Relaxed structures from a DFT study of Pd on Hf's site in HfO2 (Pca21)

They can include metastable forms and reference structures, such as a clean host or a free molecule. Learned potentials proposed many of the starting structures, and made any amorphous part.

A periodic cell (Hf63O128Pd, charge +2), relaxed in r2SCAN:
192
Lattice="0 10.0601 10.1175 0 10.0601 -10.1175 -10.4923 10.0601 0" pbc="T T T"
O -3.822 14.891 -8.862
O -9.113 19.963 -8.87
O -6.464 15.285 -8.848
O -1.912 12.902 -8.296
O -7.197 17.964 -8.312
Hf -5.446 13.942 -7.574
Hf -8.036 16.234 -7.591
Hf -2.909 11.343 -7.507
Hf -0.074 8.731 -7.429
O -1.393 10.22 -6.599
O -4.048 14.905 -6.324
O -6.675 15.274 -6.313
O -9.242 19.936 -6.321
O -5.967 12.912 -5.772
O -0.732 12.911 -5.775
O -8.622 17.295 -5.829
O -3.338 17.265 -5.77
O -5.968 17.937 -5.79
O -8.566 22.307 -5.79
O -0.698 7.88 -5.723
O -3.365 12.242 -5.741
Hf -2.482 8.906 -5.083
Hf -7.689 18.942 -5.051
Hf -10.293 21.322 -5.074
Hf -5.127 11.228 -5.017
Hf -7.704 13.894 -5.043
Hf -2.449 13.932 -5.041
Hf -10.308 16.212 -5.021
Hf -5.088 16.263 -5.049
O -1.227 10.25 -3.906
O -1.203 5.204 -3.773
O -3.846 9.856 -3.79
O -6.475 10.232 -3.778
O -9.074 14.902 -3.79
O -3.847 14.883 -3.801
O -6.462 15.266 -3.787
O -1.213 15.261 -3.795
O -9.086 19.928 -3.802
O -3.843 19.94 -3.78
O -6.46 20.302 -3.791
O -9.078 24.962 -3.792
O -1.936 7.888 -3.275
O -4.541 17.253 -3.254
O -7.168 17.936 -3.262
O -9.79 22.286 -3.272
O -4.559 12.212 -3.227
O -7.168 12.9 -3.237
O -1.929 12.911 -3.242
O -9.781 17.253 -3.242
O -1.927 17.924 -3.228
O -7.167 22.97 -3.244
Hf -0.188 8.884 -2.56
Hf -2.8 16.215 -2.552
Hf -0.143 3.823 -2.504
Hf -2.783 6.192 -2.515
Hf -5.42 8.864 -2.513
Hf -8.043 11.202 -2.536
Hf -2.81 11.228 -2.527
Hf -5.428 13.899 -2.523
Hf -0.176 13.895 -2.518
Hf -8.04 16.263 -2.516
Hf -5.431 18.933 -2.524
Hf -8.046 21.28 -2.523
O -4.05 9.862 -1.259
O -6.678 10.21 -1.265
O -1.417 10.232 -1.301
O -9.253 14.894 -1.255
O -4.037 14.857 -1.271
O -6.643 15.286 -1.258
O -1.422 15.251 -1.268
O -9.299 19.916 -1.271
O -6.68 20.298 -1.257
O -9.286 24.961 -1.269
O -1.403 5.152 -1.247
O -4.086 19.902 -1.237
O -1.558 20.251 -1.085
O -3.363 17.173 -0.766
O -8.631 27.376 -0.768
O -0.585 2.814 -0.712
O -3.329 7.194 -0.716
O -5.967 7.864 -0.71
O -0.72 7.861 -0.749
O -3.326 12.211 -0.711
O -5.945 12.926 -0.704
O -0.71 12.903 -0.713
O -8.573 17.253 -0.705
O -5.96 17.927 -0.724
O -0.775 17.906 -0.71
O -8.59 22.287 -0.729
O -3.34 22.297 -0.722
O -5.961 22.967 -0.716
O -8.399 12.204 -0.616
Hf -2.424 3.821 0.027
Hf -5.062 6.184 0.001
Hf -7.683 8.866 0.006
Hf -2.452 8.881 0.001
Hf -5.072 11.233 0.01
Hf -2.459 13.897 0.01
Hf -7.666 13.979 0.044
Hf -5.094 16.225 -0.016
Hf -10.316 16.266 0.006
Hf -7.7 18.937 0.012
Hf -10.321 21.277 0.006
Hf -5.092 21.286 0.009
Hf -7.708 23.955 0.005
Hf -10.336 26.293 -0.016
Pd -9.994 11.348 0.112
Hf -2.613 18.765 0.078
O -1.256 20.492 0.356
O -1.211 5.221 1.274
O -3.834 9.866 1.27
O -1.212 10.242 1.275
O -6.461 10.252 1.268
O -9.078 14.909 1.283
O -3.838 14.911 1.27
O -6.443 15.285 1.285
O -1.223 15.293 1.272
O -9.071 19.929 1.271
O -3.786 19.986 1.307
O -6.437 20.295 1.275
O -9.087 24.945 1.257
O -4.446 17.346 1.711
O -4.554 7.193 1.814
O -1.922 7.885 1.811
O -4.537 12.228 1.819
O -7.156 12.939 1.846
O -1.924 12.919 1.828
O -9.788 17.27 1.818
O -7.141 17.935 1.822
O -1.855 18.021 1.847
O -9.794 22.286 1.812
O -4.582 22.328 1.808
O -7.182 22.979 1.819
O -9.774 27.282 1.778
O -9.801 12.248 1.907
Hf -2.809 6.211 2.533
Hf -5.413 8.885 2.533
Hf -7.998 11.251 2.547
Hf -0.175 13.901 2.539
Hf -2.793 16.251 2.541
Hf -5.42 18.945 2.549
Hf -8.058 21.294 2.549
Hf -0.191 3.901 2.552
Hf -0.182 8.882 2.553
Hf -2.796 11.225 2.551
Hf -5.406 13.906 2.557
Hf -8.045 16.273 2.555
O -1.423 5.225 3.8
O -4.045 9.867 3.801
O -6.649 10.255 3.799
O -9.293 14.904 3.806
O -4.024 14.93 3.786
O -6.658 15.279 3.806
O -1.405 15.287 3.807
O -9.302 19.93 3.807
O -4.068 19.959 3.827
O -6.678 20.299 3.804
O -9.276 24.951 3.796
O -1.428 10.25 3.858
O -3.339 12.24 4.348
O -8.586 17.26 4.345
O -3.335 17.286 4.312
O -5.951 17.935 4.332
O -0.717 7.885 4.359
O -5.944 12.92 4.355
O -0.701 12.911 4.356
O -8.592 22.273 4.36
Hf -2.463 8.869 5.102
Hf -5.077 11.224 5.064
Hf -7.688 13.925 5.075
Hf -2.44 13.91 5.074
Hf -10.327 16.263 5.067
Hf -5.073 16.262 5.079
Hf -7.709 18.936 5.065
Hf -10.332 21.277 5.106
O -3.825 14.899 6.321
O -6.453 15.273 6.332
O -9.078 19.898 6.333
O -1.217 10.24 6.476
O -4.543 12.234 6.881
O -1.91 12.907 6.878
O -4.536 17.246 6.879
O -9.795 17.251 6.867
O -7.159 17.927 6.86
O -9.753 22.294 6.87
Hf -0.174 8.811 7.648
Hf -2.859 11.284 7.604
Hf -5.428 13.923 7.606
Hf -8.039 16.252 7.589
O -4.037 14.896 8.85
O -9.369 20.043 8.818
O -6.672 15.272 8.86

A periodic cell (Hf31O64Pd, charge +2), relaxed in r2SCAN:
96
Lattice="10.4923 0 0 5.2462 -10.0601 0 5.2462 0 -10.1175" pbc="T T T"
Hf 13.303 -6.177 -10.094
Hf 18.508 -6.224 -10.092
Hf 10.641 -3.923 -10.111
Hf 13.167 -1.331 -9.985
Hf 8.141 -1.232 -10.045
Pd 10.809 -8.726 -9.839
O 19.744 -9.831 -9.036
O 17.1 -5.191 -8.865
O 14.492 -4.809 -8.855
O 6.649 -0.103 -8.912
O 14.55 -9.881 -8.805
O 11.852 -5.245 -8.843
O 9.226 -4.806 -8.835
O 11.877 -0.176 -8.838
O 16.427 -7.853 -8.358
O 8.537 -7.166 -8.286
O 13.788 -7.178 -8.286
O 5.928 -2.804 -8.344
O 11.198 -2.836 -8.336
O 13.791 -2.155 -8.25
O 8.551 -2.147 -8.241
O 11.153 -7.905 -8.077
Hf 18.144 -8.846 -7.598
Hf 15.542 -6.186 -7.586
Hf 7.645 -3.861 -7.575
Hf 12.905 -3.889 -7.559
Hf 5.064 -1.124 -7.631
Hf 12.988 -8.87 -7.531
Hf 10.245 -6.152 -7.547
Hf 10.327 -1.187 -7.521
O 9.063 -9.856 -6.401
O 6.447 -0.2 -6.375
O 6.418 -5.2 -6.327
O 11.678 -5.218 -6.321
O 9.039 -4.828 -6.308
O 14.298 -4.83 -6.313
O 11.685 -0.165 -6.325
O 14.307 -9.875 -6.245
O 17.605 -7.88 -5.804
O 14.996 -7.209 -5.801
O 7.127 -2.855 -5.78
O 12.37 -2.852 -5.786
O 4.525 -2.136 -5.788
O 12.391 -7.909 -5.724
O 9.735 -7.18 -5.747
O 9.778 -2.158 -5.709
Hf 10.6 -8.899 -5.127
Hf 13.277 -6.2 -5.05
Hf 10.642 -3.886 -5.052
Hf 7.976 -1.19 -5.051
Hf 13.266 -1.167 -5.078
Hf 15.879 -8.88 -5.032
Hf 7.991 -6.215 -5.035
Hf 5.378 -3.83 -5.049
O 9.212 -9.851 -3.824
O 6.624 -5.209 -3.797
O 11.888 -5.241 -3.791
O 9.25 -4.854 -3.787
O 14.513 -4.842 -3.779
O 6.554 -0.194 -3.843
O 11.837 -0.18 -3.831
O 14.42 -9.851 -3.632
O 11.138 -7.884 -3.285
O 5.988 -7.825 -3.324
O 3.317 -2.174 -3.253
O 8.541 -2.217 -3.278
O 8.54 -7.206 -3.2
O 13.818 -7.188 -3.24
O 5.938 -2.859 -3.228
O 11.214 -2.926 -3.247
Hf 12.776 -8.796 -2.634
Hf 10.271 -1.31 -2.642
Hf 5.047 -1.168 -2.552
Hf 7.647 -8.891 -2.533
Hf 5.077 -6.226 -2.516
Hf 10.288 -6.175 -2.515
Hf 7.662 -3.899 -2.537
Hf 12.964 -3.893 -2.517
O 16.013 -9.659 -1.431
O 1.439 -0.548 -1.405
O 9.157 -9.874 -1.252
O 6.474 -5.272 -1.266
O 11.691 -5.226 -1.262
O 9.096 -4.811 -1.264
O 6.634 -0.235 -1.294
O 3.836 -4.904 -1.245
O 12.418 -7.92 -0.774
O 9.704 -2.031 -0.767
O 9.767 -7.203 -0.705
O 7.157 -2.959 -0.683
O 1.95 -2.909 -0.67
O 4.57 -2.192 -0.715
O 7.19 -7.949 -0.62
O 4.562 -7.216 -0.635
Hf 10.668 -8.902 -0.004
Hf 10.669 -3.829 -0.011

A periodic cell (Hf31O64Pd, charge -4), relaxed in r2SCAN:
96
Lattice="10.4923 0 0 5.2462 -10.0601 0 5.2462 0 -10.1175" pbc="T T T"
Hf 13.202 -6.253 -10.106
Hf 18.662 -6.284 -10.063
Hf 15.909 -3.9 -10.102
Hf 13.287 -1.144 -10.099
Pd 10.695 -7.74 -9.7
O 14.478 -9.881 -8.871
O 17.132 -5.254 -8.873
O 14.523 -4.871 -8.856
O 11.809 -0.233 -8.872
O 19.608 -9.912 -8.8
O 11.916 -5.142 -8.837
O 9.243 -4.798 -8.842
O 6.682 -0.291 -8.754
O 16.379 -7.949 -8.262
O 13.751 -7.226 -8.299
O 5.927 -2.885 -8.282
O 11.192 -2.85 -8.291
O 8.579 -2.199 -8.283
O 13.838 -2.221 -8.312
O 8.421 -7.112 -8.088
O 11.139 -7.989 -7.704
Hf 5.07 -1.087 -7.654
Hf 12.899 -8.946 -7.565
Hf 18.181 -8.94 -7.613
Hf 15.563 -6.22 -7.618
Hf 7.67 -3.866 -7.607
Hf 12.952 -3.847 -7.583
Hf 10.284 -1.181 -7.612
Hf 10.275 -6.203 -7.534
O 11.716 -0.211 -6.368
O 14.327 -9.891 -6.332
O 9.099 -9.846 -6.295
O 6.434 -5.222 -6.342
O 11.697 -5.212 -6.31
O 9.064 -4.819 -6.301
O 14.335 -4.831 -6.346
O 6.458 -0.243 -6.246
O 7.186 -7.922 -5.76
O 15.049 -7.19 -5.819
O 7.179 -2.865 -5.769
O 12.419 -2.862 -5.753
O 4.539 -2.172 -5.799
O 9.808 -2.166 -5.765
O 12.498 -7.957 -5.626
O 9.824 -7.127 -5.627
Hf 15.921 -8.894 -5.095
Hf 13.284 -6.193 -5.091
Hf 5.431 -3.832 -5.08
Hf 13.314 -1.173 -5.052
Hf 10.711 -8.861 -5.043
Hf 8.044 -6.235 -5.043
Hf 10.662 -3.845 -5.019
Hf 8.05 -1.168 -5.018
O 11.898 -0.185 -3.876
O 9.327 -9.899 -3.8
O 14.577 -9.863 -3.812
O 6.694 -5.176 -3.82
O 11.922 -5.208 -3.796
O 9.297 -4.84 -3.774
O 14.537 -4.819 -3.82
O 6.722 -0.154 -3.737
O 5.974 -7.853 -3.36
O 13.803 -7.184 -3.39
O 8.6 -7.22 -3.276
O 5.949 -2.83 -3.268
O 8.59 -2.215 -3.283
O 11.205 -7.895 -3.166
O 11.197 -2.862 -3.213
O 3.328 -2.173 -3.24
Hf 5.055 -6.213 -2.599
Hf 7.672 -8.919 -2.54
Hf 10.301 -6.219 -2.504
Hf 7.7 -3.852 -2.519
Hf 12.935 -3.854 -2.492
Hf 5.099 -1.147 -2.501
Hf 10.335 -1.132 -2.452
Hf 13.027 -8.814 -2.443
O 1.379 -0.368 -1.386
O 8.937 -0.018 -1.379
O 9.116 -9.843 -1.276
O 6.403 -5.2 -1.291
O 11.702 -5.229 -1.286
O 9.036 -4.857 -1.262
O 3.853 -4.817 -1.251
O 14.733 -7.32 -1.165
O 6.414 -0.165 -1.245
O 7.331 -7.833 -0.946
O 9.829 -7.153 -0.663
O 1.936 -2.918 -0.656
O 7.135 -2.846 -0.734
O 4.523 -2.157 -0.711
O 9.793 -2.226 -0.695
O 12.383 -7.921 -0.6
Hf 10.617 -8.895 -0.001
Hf 5.398 -3.851 0
Hf 2.721 -1.121 -0.017

A periodic cell (Hf31O64Pd, charge +2), relaxed in HSE06:
96
Lattice="10.4923 0 0 5.2462 -10.0601 0 5.2462 0 -10.1175" pbc="T T T"
Hf 15.906 -8.864 -10.106
Hf 13.339 -6.038 -10.074
Hf 18.379 -6.139 -10.03
Pd 10.982 -9.044 -9.769
O 14.58 -9.881 -8.86
O 19.955 -9.949 -8.926
O 11.858 -5.234 -8.834
O 17.102 -5.188 -8.817
O 9.237 -4.814 -8.846
O 14.49 -4.809 -8.843
O 6.74 -0.259 -8.753
O 11.978 -0.124 -8.848
O 8.633 -7.218 -8.408
O 11.203 -2.849 -8.352
O 16.471 -7.823 -8.346
O 13.798 -7.198 -8.348
O 5.95 -2.868 -8.295
O 8.581 -2.15 -8.307
O 13.813 -2.142 -8.262
O 11.154 -7.988 -8.124
Hf 18.22 -8.846 -7.582
Hf 10.289 -6.168 -7.56
Hf 15.548 -6.191 -7.551
Hf 7.702 -3.822 -7.557
Hf 10.353 -1.178 -7.58
Hf 13.02 -8.86 -7.489
Hf 12.913 -3.825 -7.55
Hf 5.087 -1.22 -7.527
O 9.081 -9.875 -6.354
O 14.358 -9.887 -6.323
O 6.445 -5.215 -6.317
O 11.684 -5.208 -6.296
O 9.066 -4.86 -6.321
O 14.309 -4.839 -6.312
O 6.483 -0.189 -6.295
O 11.715 -0.184 -6.321
O 7.148 -7.876 -5.833
O 9.755 -7.206 -5.785
O 14.997 -7.215 -5.806
O 7.144 -2.851 -5.78
O 12.38 -2.855 -5.774
O 9.772 -2.189 -5.811
O 12.416 -7.885 -5.741
O 4.517 -2.16 -5.741
Hf 10.655 -8.886 -5.067
Hf 15.9 -8.892 -5.073
Hf 8.024 -6.215 -5.053
Hf 5.408 -3.84 -5.063
Hf 13.263 -1.178 -5.069
Hf 13.266 -6.183 -5.023
Hf 10.642 -3.84 -5.01
Hf 8.04 -1.17 -5.049
O 9.236 -9.859 -3.814
O 14.513 -9.857 -3.829
O 6.638 -5.2 -3.811
O 11.898 -5.221 -3.762
O 9.26 -4.87 -3.79
O 14.513 -4.812 -3.793
O 6.624 -0.205 -3.786
O 11.875 -0.211 -3.784
O 6.004 -7.867 -3.338
O 11.173 -7.881 -3.263
O 5.946 -2.857 -3.25
O 8.596 -2.192 -3.297
O 8.54 -7.211 -3.233
O 13.882 -7.203 -3.218
O 11.196 -2.872 -3.207
O 3.301 -2.165 -3.241
Hf 7.689 -8.946 -2.614
Hf 5.14 -6.163 -2.649
Hf 12.93 -8.896 -2.544
Hf 10.298 -6.214 -2.53
Hf 12.933 -3.858 -2.509
Hf 7.699 -3.828 -2.539
Hf 5.062 -1.172 -2.546
Hf 10.268 -1.136 -2.491
O 14.144 -10.02 -1.38
O 8.999 -9.855 -1.262
O 6.493 -5.204 -1.288
O 9.101 -4.791 -1.262
O 11.658 -5.221 -1.235
O 3.86 -5.09 -1.241
O 6.351 -0.16 -1.246
O 1.167 -0.145 -1.209
O 5.388 -7.43 -0.766
O 4.509 -2.231 -0.767
O 12.467 -7.851 -0.738
O 6.802 -7.707 -0.7
O 9.644 -7.232 -0.737
O 1.94 -2.902 -0.693
O 7.152 -2.859 -0.732
O 9.783 -2.173 -0.716
Hf 5.413 -3.879 -0.004
Hf 10.648 -3.812 0
Hf 2.838 -1.217 -0.007
Hf 8.027 -1.176 -0.011

A periodic cell (Hf31O64Pd, charge +1, net moment 1 μB), relaxed in HSE06:
96
Lattice="10.4923 0 0 5.2462 -10.0601 0 5.2462 0 -10.1175" pbc="T T T"
Hf 15.91 -8.883 -10.107
Hf 13.308 -6.171 -10.083
Hf 18.454 -6.188 -10.051
Pd 10.941 -8.881 -9.873
O 19.901 -9.864 -8.955
O 14.571 -9.873 -8.86
O 11.96 -0.151 -8.852
O 6.713 -0.126 -8.854
O 11.892 -5.224 -8.83
O 17.138 -5.195 -8.834
O 9.267 -4.816 -8.846
O 14.519 -4.827 -8.842
O 16.469 -7.852 -8.327
O 8.585 -7.162 -8.294
O 13.833 -7.178 -8.283
O 5.97 -2.826 -8.332
O 11.209 -2.848 -8.343
O 8.572 -2.134 -8.308
O 13.828 -2.136 -8.292
O 11.173 -7.896 -8.183
Hf 18.22 -8.853 -7.594
Hf 15.575 -6.188 -7.558
Hf 7.699 -3.826 -7.569
Hf 12.941 -3.831 -7.568
Hf 5.077 -1.168 -7.591
Hf 10.359 -1.167 -7.588
Hf 13.017 -8.854 -7.53
Hf 10.298 -6.143 -7.538
O 9.095 -9.86 -6.36
O 14.364 -9.864 -6.335
O 6.455 -5.199 -6.313
O 11.702 -5.194 -6.296
O 9.071 -4.834 -6.312
O 14.321 -4.831 -6.313
O 6.489 -0.184 -6.347
O 11.725 -0.179 -6.321
O 7.166 -7.882 -5.797
O 12.42 -7.886 -5.757
O 9.782 -7.186 -5.751
O 15.031 -7.194 -5.768
O 7.149 -2.849 -5.787
O 12.397 -2.842 -5.782
O 9.785 -2.171 -5.812
O 4.533 -2.15 -5.784
Hf 10.657 -8.892 -5.068
Hf 15.919 -8.888 -5.058
Hf 5.407 -3.828 -5.058
Hf 8.045 -1.169 -5.074
Hf 13.278 -1.159 -5.06
Hf 8.034 -6.209 -5.041
Hf 13.28 -6.188 -5.035
Hf 10.655 -3.828 -5.017
O 9.256 -9.862 -3.81
O 14.513 -9.867 -3.84
O 6.64 -5.216 -3.79
O 11.907 -5.219 -3.772
O 9.274 -4.862 -3.789
O 14.524 -4.832 -3.794
O 6.631 -0.214 -3.813
O 11.889 -0.199 -3.769
O 5.966 -7.882 -3.269
O 11.175 -7.893 -3.263
O 3.318 -2.183 -3.267
O 8.584 -2.214 -3.318
O 8.541 -7.198 -3.209
O 13.845 -7.204 -3.217
O 5.944 -2.873 -3.244
O 11.198 -2.87 -3.224
Hf 12.924 -8.912 -2.557
Hf 5.106 -6.186 -2.605
Hf 7.668 -8.9 -2.51
Hf 10.312 -6.214 -2.526
Hf 12.94 -3.862 -2.51
Hf 7.705 -3.849 -2.535
Hf 5.056 -1.175 -2.546
Hf 10.27 -1.15 -2.509
O 14.136 -10.047 -1.408
O 9.031 -9.914 -1.277
O 9.069 -4.846 -1.259
O 6.364 -0.172 -1.261
O 6.441 -5.294 -1.24
O 11.684 -5.221 -1.243
O 3.841 -4.996 -1.248
O 1.107 -0.125 -1.23
O 4.512 -2.228 -0.752
O 12.476 -7.885 -0.726
O 4.647 -7.453 -0.669
O 9.781 -7.209 -0.718
O 1.919 -2.866 -0.724
O 7.15 -2.882 -0.742
O 9.767 -2.205 -0.736
O 7.213 -7.941 -0.598
Hf 5.422 -3.877 -0.001
Hf 10.644 -3.845 -0.004
Hf 2.82 -1.205 -0.008
Hf 8.029 -1.179 -0.024

A periodic cell (Hf31O64Pd), relaxed in HSE06:
96
Lattice="10.4923 0 0 5.2462 -10.0601 0 5.2462 0 -10.1175" pbc="T T T"
Hf 15.896 -8.878 -10.111
Hf 18.561 -6.265 -10.085
Hf 13.296 -6.162 -10.091
Pd 10.902 -8.818 -9.89
O 19.874 -9.831 -8.952
O 14.545 -9.872 -8.859
O 17.16 -5.22 -8.85
O 11.939 -0.163 -8.856
O 6.681 -0.112 -8.868
O 11.898 -5.212 -8.83
O 9.277 -4.806 -8.835
O 14.525 -4.822 -8.844
O 16.452 -7.876 -8.307
O 8.575 -7.163 -8.265
O 13.826 -7.177 -8.293
O 5.969 -2.832 -8.335
O 11.211 -2.842 -8.333
O 8.56 -2.14 -8.312
O 13.826 -2.129 -8.282
O 11.171 -7.882 -8.193
Hf 18.213 -8.864 -7.599
Hf 15.583 -6.191 -7.574
Hf 7.693 -3.846 -7.581
Hf 12.947 -3.833 -7.565
Hf 5.078 -1.157 -7.607
Hf 10.342 -1.167 -7.595
Hf 13.003 -8.857 -7.547
Hf 10.299 -6.139 -7.548
O 9.096 -9.864 -6.36
O 14.352 -9.869 -6.337
O 6.454 -5.211 -6.314
O 11.7 -5.192 -6.304
O 9.069 -4.836 -6.307
O 14.327 -4.834 -6.309
O 6.485 -0.187 -6.347
O 11.722 -0.187 -6.33
O 7.174 -7.895 -5.786
O 12.42 -7.885 -5.766
O 15.034 -7.208 -5.785
O 7.152 -2.86 -5.785
O 12.404 -2.848 -5.777
O 4.545 -2.159 -5.785
O 9.79 -2.175 -5.816
O 9.79 -7.183 -5.747
Hf 10.662 -8.888 -5.069
Hf 15.917 -8.896 -5.063
Hf 8.046 -1.181 -5.068
Hf 13.291 -1.167 -5.065
Hf 8.031 -6.213 -5.033
Hf 13.3 -6.196 -5.031
Hf 5.41 -3.851 -5.039
Hf 10.657 -3.833 -5.017
O 9.261 -9.864 -3.811
O 14.523 -9.874 -3.839
O 6.654 -5.221 -3.782
O 11.91 -5.223 -3.786
O 9.284 -4.87 -3.787
O 14.537 -4.862 -3.769
O 6.643 -0.207 -3.807
O 11.899 -0.206 -3.785
O 5.96 -7.895 -3.273
O 11.173 -7.899 -3.263
O 3.324 -2.187 -3.268
O 8.588 -2.22 -3.319
O 8.543 -7.204 -3.206
O 13.827 -7.212 -3.233
O 5.949 -2.865 -3.242
O 11.197 -2.871 -3.228
Hf 7.656 -8.906 -2.511
Hf 12.931 -8.908 -2.532
Hf 5.091 -6.26 -2.487
Hf 10.323 -6.217 -2.522
Hf 7.703 -3.861 -2.533
Hf 12.947 -3.874 -2.521
Hf 5.057 -1.175 -2.542
Hf 10.277 -1.154 -2.5
O 8.883 -0.009 -1.41
O 9.028 -9.901 -1.276
O 6.478 -5.238 -1.25
O 11.712 -5.234 -1.261
O 9.088 -4.842 -1.259
O 6.357 -0.177 -1.259
O 3.846 -4.916 -1.24
O 1.112 -0.117 -1.247
O 12.406 -7.901 -0.722
O 4.614 -7.301 -0.656
O 9.763 -7.203 -0.717
O 1.919 -2.855 -0.737
O 7.152 -2.863 -0.74
O 4.514 -2.203 -0.736
O 9.779 -2.213 -0.72
O 7.186 -7.916 -0.619
Hf 5.424 -3.867 -0.003
Hf 10.673 -3.867 -0.012
Hf 2.793 -1.184 -0.01
Hf 8.033 -1.176 -0.018

A periodic cell (Hf31O64Pd, charge -1, net moment 1 μB), relaxed in HSE06:
96
Lattice="10.4923 0 0 5.2462 -10.0601 0 5.2462 0 -10.1175" pbc="T T T"
Hf 13.277 -6.196 -10.108
Hf 18.542 -6.234 -10.095
Pd 10.773 -8.744 -9.893
O 14.512 -9.87 -8.873
O 19.768 -9.796 -8.923
O 11.895 -0.185 -8.88
O 6.62 -0.114 -8.901
O 11.882 -5.226 -8.838
O 17.133 -5.225 -8.84
O 9.257 -4.798 -8.844
O 14.506 -4.827 -8.847
O 16.436 -7.887 -8.307
O 8.562 -7.152 -8.256
O 13.815 -7.19 -8.302
O 11.196 -2.859 -8.322
O 5.944 -2.84 -8.311
O 8.544 -2.134 -8.29
O 13.814 -2.127 -8.295
O 11.202 -7.873 -7.973
Hf 12.966 -8.877 -7.563
Hf 18.195 -8.877 -7.62
Hf 15.567 -6.193 -7.58
Hf 7.683 -3.84 -7.586
Hf 12.944 -3.84 -7.579
Hf 10.319 -1.169 -7.61
Hf 5.072 -1.126 -7.638
Hf 10.292 -6.146 -7.534
O 9.104 -9.85 -6.36
O 11.727 -0.19 -6.367
O 14.359 -9.87 -6.344
O 6.449 -5.212 -6.313
O 11.71 -5.201 -6.299
O 9.065 -4.826 -6.302
O 14.325 -4.83 -6.315
O 6.488 -0.212 -6.347
O 7.18 -7.892 -5.789
O 15.047 -7.191 -5.779
O 7.166 -2.87 -5.767
O 12.412 -2.853 -5.778
O 4.554 -2.155 -5.799
O 9.803 -2.171 -5.801
O 12.476 -7.934 -5.676
O 9.8 -7.157 -5.693
Hf 10.681 -8.878 -5.077
Hf 15.922 -8.9 -5.085
Hf 8.056 -1.179 -5.069
Hf 13.302 -1.164 -5.082
Hf 8.03 -6.215 -5.025
Hf 13.304 -6.2 -5.027
Hf 5.411 -3.846 -5.048
Hf 10.665 -3.84 -5.02
O 11.895 -0.179 -3.861
O 9.272 -9.871 -3.82
O 14.529 -9.869 -3.84
O 6.657 -5.218 -3.778
O 11.913 -5.223 -3.78
O 9.286 -4.857 -3.781
O 14.543 -4.86 -3.775
O 6.651 -0.209 -3.81
O 5.948 -7.905 -3.265
O 3.328 -2.184 -3.274
O 8.592 -2.21 -3.303
O 11.171 -7.913 -3.234
O 8.54 -7.204 -3.197
O 13.823 -7.2 -3.215
O 5.95 -2.862 -3.244
O 11.203 -2.872 -3.225
Hf 7.652 -8.937 -2.514
Hf 12.948 -8.911 -2.539
Hf 5.087 -6.253 -2.486
Hf 10.311 -6.225 -2.523
Hf 7.705 -3.855 -2.529
Hf 12.95 -3.864 -2.509
Hf 5.069 -1.165 -2.549
Hf 10.323 -1.145 -2.501
O 14.213 -10.018 -1.39
O 1.362 -0.368 -1.378
O 9.113 -9.847 -1.277
O 6.467 -5.224 -1.251
O 11.703 -5.25 -1.261
O 3.845 -4.885 -1.253
O 9.078 -4.845 -1.258
O 6.419 -0.193 -1.276
O 7.127 -7.914 -0.675
O 12.411 -7.909 -0.711
O 4.555 -7.222 -0.652
O 9.766 -7.194 -0.702
O 1.953 -2.931 -0.673
O 7.157 -2.86 -0.73
O 4.523 -2.181 -0.742
O 9.796 -2.199 -0.715
Hf 10.655 -8.892 -0.015
Hf 5.41 -3.861 -0.006
Hf 10.672 -3.87 -0.001
Hf 2.778 -1.161 -0.043
Hf 8.045 -1.157 -0.032

A periodic cell (Hf31O64Pd, charge -2, net moment 2 μB), relaxed in HSE06:
96
Lattice="10.4923 0 0 5.2462 -10.0601 0 5.2462 0 -10.1175" pbc="T T T"
Hf 15.916 -3.869 -10.109
Pd 10.747 -8.744 -9.911
O 14.506 -9.872 -8.869
O 11.88 -5.239 -8.85
O 9.257 -4.818 -8.855
O 11.861 -0.208 -8.876
O 19.691 -9.888 -8.845
O 17.129 -5.233 -8.844
O 14.511 -4.84 -8.848
O 6.671 -0.243 -8.801
O 16.436 -7.905 -8.297
O 8.559 -7.169 -8.274
O 13.813 -7.212 -8.321
O 5.934 -2.873 -8.29
O 11.196 -2.875 -8.305
O 8.574 -2.177 -8.295
O 13.819 -2.188 -8.293
O 11.199 -7.892 -7.987
Hf 12.938 -8.902 -7.573
Hf 18.202 -8.904 -7.627
Hf 10.295 -6.176 -7.554
Hf 15.564 -6.207 -7.594
Hf 7.683 -3.854 -7.592
Hf 12.942 -3.865 -7.584
Hf 10.31 -1.178 -7.613
Hf 5.071 -1.139 -7.621
O 11.727 -0.201 -6.363
O 9.1 -9.852 -6.324
O 14.349 -9.882 -6.342
O 6.448 -5.224 -6.319
O 11.707 -5.217 -6.305
O 9.07 -4.832 -6.311
O 14.328 -4.841 -6.322
O 6.469 -0.212 -6.299
O 7.184 -7.897 -5.791
O 15.041 -7.198 -5.793
O 7.172 -2.87 -5.77
O 12.419 -2.865 -5.767
O 4.549 -2.164 -5.779
O 9.803 -2.17 -5.788
O 12.472 -7.937 -5.675
O 9.804 -7.16 -5.708
Hf 10.678 -8.877 -5.061
Hf 15.926 -8.898 -5.089
Hf 5.417 -3.853 -5.052
Hf 8.052 -1.176 -5.056
Hf 13.3 -1.166 -5.068
Hf 8.035 -6.216 -5.036
Hf 13.3 -6.206 -5.037
Hf 10.665 -3.843 -5.032
O 11.892 -0.176 -3.854
O 9.283 -9.876 -3.805
O 14.535 -9.861 -3.83
O 6.675 -5.197 -3.793
O 11.909 -5.218 -3.787
O 9.29 -4.844 -3.787
O 14.537 -4.85 -3.789
O 6.663 -0.199 -3.785
O 5.952 -7.877 -3.301
O 3.323 -2.168 -3.253
O 8.587 -2.194 -3.288
O 11.181 -7.904 -3.225
O 8.573 -7.202 -3.24
O 13.815 -7.193 -3.239
O 5.946 -2.85 -3.248
O 11.192 -2.861 -3.23
Hf 7.658 -8.903 -2.512
Hf 12.956 -8.899 -2.522
Hf 5.076 -6.237 -2.487
Hf 10.318 -6.214 -2.527
Hf 7.702 -3.846 -2.527
Hf 12.942 -3.849 -2.515
Hf 5.074 -1.157 -2.53
Hf 10.328 -1.134 -2.49
O 14.219 -10.011 -1.37
O 1.354 -0.34 -1.364
O 9.112 -9.832 -1.271
O 6.458 -5.188 -1.268
O 11.714 -5.235 -1.269
O 3.84 -4.792 -1.268
O 9.081 -4.838 -1.267
O 6.423 -0.181 -1.267
O 7.21 -7.831 -0.801
O 12.417 -7.912 -0.701
O 9.817 -7.165 -0.697
O 4.504 -7.118 -0.74
O 1.938 -2.911 -0.672
O 7.154 -2.851 -0.724
O 4.535 -2.151 -0.719
O 9.796 -2.197 -0.708
Hf 10.65 -8.886 -0.01
Hf 8.028 -6.204 -0.011
Hf 13.312 -6.218 -0.005
Hf 5.402 -3.85 -0.008
Hf 8.048 -1.156 -0.004
Hf 2.765 -1.145 -0.025
